Computed properties of Sb2AsTeS (C2/m)

This crystal was derived from Sb2AsS2 (C2/m) by replacing 50% of the S by Te in an ordered pattern.

VASP relaxed the cell in r2SCAN+D3(BJ), with PBE PAW potentials (S, As, Sb, Te), a 450 eV cutoff, Gaussian smearing of 0.1 eV. That geometry also served for the hybrid HSE06+D3(BJ) (VASP) and the hybrid HSEsol (VASP). A copy was also relaxed with rev-vdW-DF2 (VASP).

Computing times, on virtual CPUs of a shared Intel Xeon server
Method | k-points | One run
r2SCAN+D3(BJ) (VASP) | 9×9×3 | not given
r2SCAN+D3(BJ) (GPAW) | 9×9×3 | 14 min on 8 CPUs
rev-vdW-DF2 (VASP) | 9×9×3 | not given
r2SCAN+rVV10 (VASP) | 9×9×3 | not given
r2SCAN-L (VASP) | 9×9×3 | not given
HSEsol (VASP) | 5×5×2 | not given
HSE06+D3(BJ) (VASP) | 10×10×4 | not given
One run is the wall time to compute the 10-atom cell from scratch, at fixed geometry with those k-points, plus any analysis of its bands, orbitals and charges, which differs between methods. HSE06+D3(BJ) (VASP) takes its exact exchange from every second k-point along each axis.

Spin-orbit coupling is left out of the properties listed below, though the crystal holds Sb and Te. The formation energy's elemental references include the S8 molecule. HSEsol is HSE06's screened hybrid on PBEsol in place of PBE. The density of states is a broadened average over interpolated bands, and can be 20% or more from the value at the Fermi level itself.

data_Sb2AsTeS
_symmetry_space_group_name_H-M 'C2/m'
_symmetry_Int_Tables_number 12
_cell_length_a 11.338
_cell_length_b 4.071
_cell_length_c 13.084
_cell_angle_alpha 90
_cell_angle_beta 113.68
_cell_angle_gamma 90
loop_
_atom_site_label
_atom_site_fract_x
_atom_site_fract_y
_atom_site_fract_z
Te1 0.5001 0 0.2649
S1 0.6913 0 0.0824
As1 0.1133 0 0.5147
Sb1 0.2962 0 0.3362
Sb2 0.905 0 0.0807

Band gap (eV): r2SCAN+D3(BJ) gives 0.18, HSE06+D3(BJ) gives 0.46, rev-vdW-DF2 gives 0.00, HSEsol gives 0.39
Formation energy (eV/atom): r2SCAN+D3(BJ) gives −0.154, rev-vdW-DF2 gives −0.146
Volume per atom (Å³): r2SCAN+D3(BJ) gives 27.66, rev-vdW-DF2 gives 27.44
Density of states within 0.4 eV of E_F (states/eV per atom): rev-vdW-DF2 gives 0.14